PbHg2ZnTe3S (Pmm2)

PbHg2ZnTe3S was built from CdHg2ZnTe4 (Pmm2; itself made from MgCdTe2 by substitution) by replacing Cd by Pb, then replacing 25% of the Te by S in an ordered pattern.

How was it computed?
The geometry is from r2SCAN (our DFT code, 500 eV cutoff) under symmetry constraints. Single-point runs followed with the hybrid HSE06 (VASP). Values from PBEsol (our DFT code) follow a separate relaxation.

Computing times, on virtual CPUs of a shared AMD EPYC server
Method | k-points | One run
r2SCAN (our DFT code) | 5×3×4 | 56 s on 1 CPU
PBEsol (our DFT code) | 5×3×4 | 32 s on 1 CPU
SCAN (GPAW) | 5×3×4 | not given
HSE06 (VASP) | 3×2×2 | not given
PBE0 (our DFT code) | 4×2×3 | 1.7 min on 2 CPUs
One run is the wall time to compute the 8-atom cell from scratch, at fixed geometry with those k-points, plus any analysis of its bands, orbitals and charges, which differs between methods. Semilocal runs correct the energies, forces and stresses of PBE0 (our DFT code) for a coarse k-mesh, and a single run's time leaves them out.

Spin-orbit coupling is left out of the properties listed below, though the crystal holds Hg, Pb and Te. The formation energy's elemental references include the S8 molecule.

What does the calculation predict?
Band gap (eV): r2SCAN gives 0.63, HSE06 gives 1.04, PBEsol gives 0.34
Formation energy (eV/atom): r2SCAN gives −0.309, PBEsol gives −0.204
Volume per atom (Å³): r2SCAN gives 33.71, PBEsol gives 32.79
Harmonic-mean electron mass (m_e): r2SCAN gives 0.194, PBEsol gives 0.175

In r2SCAN the gap is indirect; the valence edge is mainly Te p and S p; the conduction edge is mainly Hg s and Te p. PBE0 typically makes a semiconductor's gap 0.5 eV too wide. The hybrid PBE0 in our DFT code disagrees on the band gap, giving 1.66 eV.

What is known of its stability?
At 0 K, r2SCAN finds no imaginary vibration at the zone centre, though PBEsol finds a vibration that is very soft or unstable. Its r2SCAN energy of mixing from PbHg2ZnTe4 and PbHg2ZnS4 in the Pmm2 structure is +14 meV/atom.

Where are the atoms?
The crystal is orthorhombic (Pmm2). Its primitive cell in fractional coordinates:
a, b, c = 4.59, 9.065, 6.482 Å; α, β, γ = 90°, 90°, 90°
Zn 0 0.5 0.0305
Pb 0 0 0.9337
S 0.5 0 0.6871
Te 0 0.2614 0.2581
Te 0.5 0.5 0.803
Te 0 0.7386 0.2581
Hg 0.5 0.2639 0.5147
Hg 0.5 0.7361 0.5147